Relaxed structures: AgAlTe2

The amount of Ti in AgAlTe2 was varied, by putting it in place of one Al atom in cells of 40 and 16 atoms. In each cell the atoms and the lattice relaxed.

Ti substituting for Al in AgAlTe2 (I-42d), 10% Ti, spin-polarized, relaxed in HSE06:
{"group": "I-4", "cell": {"a": 14.26, "c": 12.189}, "sites": [["Ag", "2b", 0, 0, 0.5], ["Ag", "2d", 0, 0.5, 0.75], ["Ag", "8g", 0.0968, 0.7998, 0.2472], ["Ag", "8g", 0.101, 0.2997, 0.9976], ["Al", "2a", 0, 0, 0], ["Al", "8g", 0.1006, 0.8005, 0.7496], ["Al", "8g", 0.1023, 0.2976, 0.504], ["Te", "8g", 0.0399, 0.1448, 0.8746], ["Te", "8g", 0.0445, 0.6603, 0.626], ["Te", "8g", 0.0566, 0.641, 0.1183], ["Te", "8g", 0.0596, 0.1549, 0.376], ["Te", "8g", 0.2435, 0.747, 0.8713], ["Ti", "2c", 0, 0.5, 0.25]]}

Ti substituting for Al in AgAlTe2 (I-42d), 10% Ti, spin-polarized, relaxed in PBEsol:
{"group": "I-4", "cell": {"a": 14.024, "c": 12.18}, "sites": [["Ag", "2b", 0, 0, 0.5], ["Ag", "2d", 0, 0.5, 0.75], ["Ag", "8g", 0.0967, 0.8003, 0.2472], ["Ag", "8g", 0.1001, 0.3, 0.999], ["Al", "2a", 0, 0, 0], ["Al", "8g", 0.1004, 0.8001, 0.7491], ["Al", "8g", 0.1028, 0.298, 0.5034], ["Te", "8g", 0.0432, 0.1469, 0.875], ["Te", "8g", 0.0461, 0.6566, 0.6251], ["Te", "8g", 0.0548, 0.643, 0.1212], ["Te", "8g", 0.0566, 0.1532, 0.3759], ["Te", "8g", 0.2466, 0.7487, 0.8711], ["Ti", "2c", 0, 0.5, 0.25]]}

Ti substituting for Al in AgAlTe2 (I-42d), 10% Ti, spin-polarized, relaxed in r2SCAN:
{"group": "I-4", "cell": {"a": 14.234, "c": 12.188}, "sites": [["Ag", "2b", 0, 0, 0.5], ["Ag", "2d", 0, 0.5, 0.75], ["Ag", "8g", 0.0966, 0.8, 0.2469], ["Ag", "8g", 0.1006, 0.2999, 0.9978], ["Al", "2a", 0, 0, 0], ["Al", "8g", 0.1006, 0.8005, 0.7494], ["Al", "8g", 0.1026, 0.2977, 0.504], ["Te", "8g", 0.0406, 0.1453, 0.8747], ["Te", "8g", 0.0448, 0.6595, 0.6258], ["Te", "8g", 0.0562, 0.6416, 0.119], ["Te", "8g", 0.0589, 0.1545, 0.3761], ["Te", "8g", 0.2444, 0.7475, 0.8712], ["Ti", "2c", 0, 0.5, 0.25]]}

Ti substituting for Al in AgAlTe2 (I-42d), 25% Ti, spin-polarized, relaxed in HSE06:
16
Lattice="-3.1874 3.1837 6.155 3.1874 -3.1837 6.155 6.3783 6.3709 0" pbc="T T T"
Ti 3.188 0.001 3.08
Ag 0.001 3.185 3.093
Te 4.771 4.899 4.59
Te 1.548 1.425 4.677
Ag 3.18 -3.169 6.152
Ag 3.197 3.17 6.152
Al 6.329 6.335 6.157
Al 0.051 6.405 6.157
Te -1.469 1.567 7.654
Te 4.94 1.588 7.7
Te 1.471 4.802 7.654
Te 7.815 4.785 7.7
Al 6.377 3.186 9.228
Ag 3.19 6.37 9.22
Te 4.797 4.657 10.745
Te 1.641 1.76 10.832

Ti substituting for Al in AgAlTe2 (I-42d), 25% Ti, spin-polarized, relaxed in PBEsol:
16
Lattice="-3.1328 3.1325 6.1217 3.1328 -3.1325 6.1217 6.2719 6.2714 0" pbc="T T T"
Ti 3.134 0.002 3.07
Ag 0.002 3.134 3.072
Te 1.53 1.447 4.624
Te 4.681 4.77 4.569
Ag -3.116 3.145 6.121
Ag 3.119 3.123 6.121
Al 6.222 6.243 6.121
Al 0.053 6.296 6.121
Te -1.475 1.558 7.648
Te 4.8 1.565 7.65
Te 1.478 4.71 7.648
Te 7.74 4.71 7.65
Al 6.27 3.137 9.169
Ag 3.138 6.27 9.173
Te 1.606 1.688 10.746
Te 4.727 4.637 10.691

Ti substituting for Al in AgAlTe2 (I-42d), 25% Ti, spin-polarized, relaxed in r2SCAN:
16
Lattice="-3.1802 3.1771 6.1512 3.1802 -3.1771 6.1512 6.3641 6.3578 0" pbc="T T T"
Ti 3.181 0.001 3.08
Ag 0.001 3.178 3.094
Te 4.755 4.874 4.587
Te 1.543 1.431 4.666
Ag 3.186 -3.159 6.148
Ag 3.177 3.161 6.148
Al 6.31 6.323 6.153
Al 0.056 6.391 6.153
Te -1.476 1.567 7.659
Te 4.914 1.584 7.693
Te 1.478 4.789 7.659
Te 7.812 4.775 7.693
Al 6.363 3.18 9.219
Ag 3.183 6.357 9.214
Te 4.791 4.663 10.738
Te 1.639 1.748 10.818
